SrTiB12 (P4/mmm)

This crystal was built from SrZrB12 (P4/mmm; itself made from LaB6 by substitution) by replacing Zr by Ti.

How was it computed?
The geometry is from PBE (GPAW, 550 eV cutoff) under symmetry constraints. Values from the machine-learned potential PET-OMat-S follow a separate relaxation.

Computing times, on virtual CPUs of a shared server
Method | k-points | One run
PBE (GPAW) | 8×8×4 | 3.4 min on 4 CPUs
r2SCAN (VASP) | 8×8×4 | not given
PET-OMat-S | n/a | under 1 s on 1 CPU
One run is the wall time to compute the 14-atom cell from scratch, at fixed geometry with those k-points, plus any analysis of its bands, orbitals and charges, which differs between methods.

A machine-learned potential finds that this structure, once disturbed, distorts and gains at least 60 meV per atom. The density of states is a broadened average over interpolated bands, and can be 20% or more from the value at the Fermi level itself.

Where are the atoms?
The crystal is tetragonal (P4/mmm). Its primitive cell in POSCAR format:
SrTiB12
1.0
4.1219 0 0
0 4.1219 0
0 0 8.237
B Sr Ti
12 1 1
Direct
0.5 0.5 0.4027
0.5 0.5 0.1031
0.5 0.8 0.2555
0.5 0.2 0.2555
0.2 0.5 0.2555
0.8 0.5 0.2555
0.5 0.5 0.8969
0.5 0.5 0.5973
0.5 0.8 0.7445
0.5 0.2 0.7445
0.2 0.5 0.7445
0.8 0.5 0.7445
0 0 0
0 0 0.5

What is known of its stability?
At 0 K, PET-OMat-S finds it unstable against strain.

What does the calculation predict?
Property | PBE | PET-OMat-S
Formation energy (eV/atom) | −0.146 | −0.158
Volume per atom (Å³) | 10.00 | 10.06
Density of states within 0.4 eV of E_F (states/eV per atom) | 0.29 | n/a

It has no band gap in PBE, and the states at the Fermi level are mainly Ti d.